Crystal record: KCoZrF7 (Cmcm)

The starting structure is that of RbMnZrF7 (Cmcm), with Mn replaced by Co, and Rb replaced by K.

VASP relaxed the atoms and the lattice in PBE+U, with PBE PAW potentials (F, K_sv, Co, Zr_sv), a 520 eV cutoff, Gaussian smearing of 0.05 eV, U = 3.32 eV on Co d and 4×4×3 k-points along the computed cell's own vectors. r2SCAN was run once at that geometry, with no U, from the same starting spins. The spins are collinear and spin–orbit coupling is left out, so no moment has an orbital part. An atom's moment is the part within a sphere round it, so the atoms' moments needn't add up to the cell's. In a test, such moments on V to Ni lay typically 0.2 to 0.4 μB from measured ordered moments. In a test, a search of spin orders like the one below ended with antiparallel spins for three in four known antiferromagnets, and with parallel ones for seven in eight ferromagnets.

Computing times, on virtual CPUs of a shared Intel Xeon server
Method | k-points | Work | Runs | Total CPU time
PBE+U (VASP) | 4×4×3 | 1 cell of 20 atoms, relaxed | 4 | 97 min
r2SCAN (VASP) | 4×4×3 | 1 cell of 20 atoms, fixed geometry | 1 | 94 min
A total includes any relaxation, mostly from another method's geometry, and further runs for band edges, spin states, other properties or references, whose cells and meshes can differ.

The PBE+U formation energy is against the pure elements, each relaxed by the same method but with no U on Co. It includes the fitted corrections of Wang et al. (2021) that the Materials Project uses: −0.462 eV for each F and −1.638 eV for each Co. In a test on known compounds, such values lay typically 0.05 eV per atom from measured enthalpies, and over 0.18 in one case of ten. It doesn't show whether the crystal is stable against other compounds.

Property | Method and value
Net spin moment of the 20-atom cell | PBE+U gives 6.00 μB, r2SCAN gives 6.00 μB
Formation energy | PBE+U gives −3.404 eV/atom
Volume | PBE+U gives 14.66 Å³ per atom

In PBE+U the state given has parallel spins, and a gap at the computed k-points. Its spins started with sizes of 4 μB on Co. The crystal was first relaxed from a start with parallel spins, and one other pattern of signs was then tried at that geometry. The first state is the one given. The other had antiparallel spins that cancel, and lay within 1 meV per atom of Co of it, above or below. So small a difference leaves the true order open. The relaxation kept the symmetry of the atoms and their starting spins. Any distortions of under 0.02 Å were then averaged out.

The crystal is orthorhombic (Cmcm). Its 20-atom cell in POSCAR format:
KCoZrF7
1.0
3.3021 -5.3901 0
3.3021 5.3901 0
0 0 8.2349
F K Co Zr
14 2 2 2
Direct
0.8324 0.551 0.75
0.1676 0.449 0.25
0.1633 0.4626 0.75
0.8006 0.1994 0.4962
0.449 0.1676 0.75
0.8006 0.1994 0.0038
0.1994 0.8006 0.9962
0.8367 0.5374 0.25
0.551 0.8324 0.25
0.0006 0.9994 0.25
0.9994 0.0006 0.75
0.1994 0.8006 0.5038
0.5374 0.8367 0.75
0.4626 0.1633 0.25
0.5 0.5 0.5
0.5 0.5 0
0.1942 0.8058 0.25
0.8058 0.1942 0.75
0.8099 0.1901 0.25
0.1901 0.8099 0.75

Spin moments in μB, in the same order of atoms:
PBE+U: 0.02 0.02 0.03 0.02 0.02 0.02 0.02 0.03 0.02 0.02 0.02 0.02 0.03 0.03 0.00 0.00 2.80 2.80 0.02 0.02
r2SCAN: 0.03 0.03 0.03 0.02 0.03 0.02 0.02 0.03 0.03 0.03 0.03 0.02 0.03 0.03 0.00 0.00 2.77 2.77 0.01 0.01